Crystal record: PbRuO3Te (Amm2)

PbRuO3Te was built from PbRuO3S (Amm2; itself made from RuO2 by substitution) by replacing S by Te.

PBEsol: plane-wave DFT (VASP), gave the structure
SevenNet-l3i5: machine-learned potential, relaxed for itself

Computing times, on virtual CPUs of a shared server
Method | k-points | One run
PBEsol (VASP) | 11×8×8 | 4.7 min on 4 CPUs
SevenNet-l3i5 | n/a | under 1 s on 1 CPU
One run is the wall time to compute the 6-atom cell from scratch, at fixed geometry with those k-points, plus any analysis of its bands, orbitals and charges, which differs between methods.

The cell's proportions changed by 42% as it relaxed. The density of states is a broadened average over interpolated bands, and can be 20% or more from the value at the Fermi level itself. PBEsol often misses the gap of magnetic compounds like this one. Bulk PbRuO3Te was computed with parallel spins. At its relaxed geometry under PBEsol, one antiparallel start ends about 25 meV per magnetic atom higher, and no other order was tried.

Property | Method and value
Formation energy (eV/atom) | PBEsol gives −0.660, SevenNet-l3i5 gives −0.600
Spin moment per atom (μB) | PBEsol gives 0.14
Volume per atom (Å³) | PBEsol gives 16.66, SevenNet-l3i5 gives 19.43
Density of states at E_F (states/eV per atom) | PBEsol gives 0.55

It has no band gap in PBEsol, and the states at the Fermi level are mainly Ru d and O p.

At 0 K, SevenNet-l3i5 finds almost no stiffness against one strain.

data_PbRuO3Te
_symmetry_space_group_name_H-M 'Amm2'
_symmetry_Int_Tables_number 38
_cell_length_a 3.106
_cell_length_b 6.453
_cell_length_c 9.974
_cell_angle_alpha 90
_cell_angle_beta 90
_cell_angle_gamma 90
loop_
_atom_site_label
_atom_site_fract_x
_atom_site_fract_y
_atom_site_fract_z
O1 0.5 0 0.8427
O2 0 0.2097 0.4618
Te1 0.5 0 0.2004
Ru1 0 0 0.9571
Pb1 0.5 0 0.5763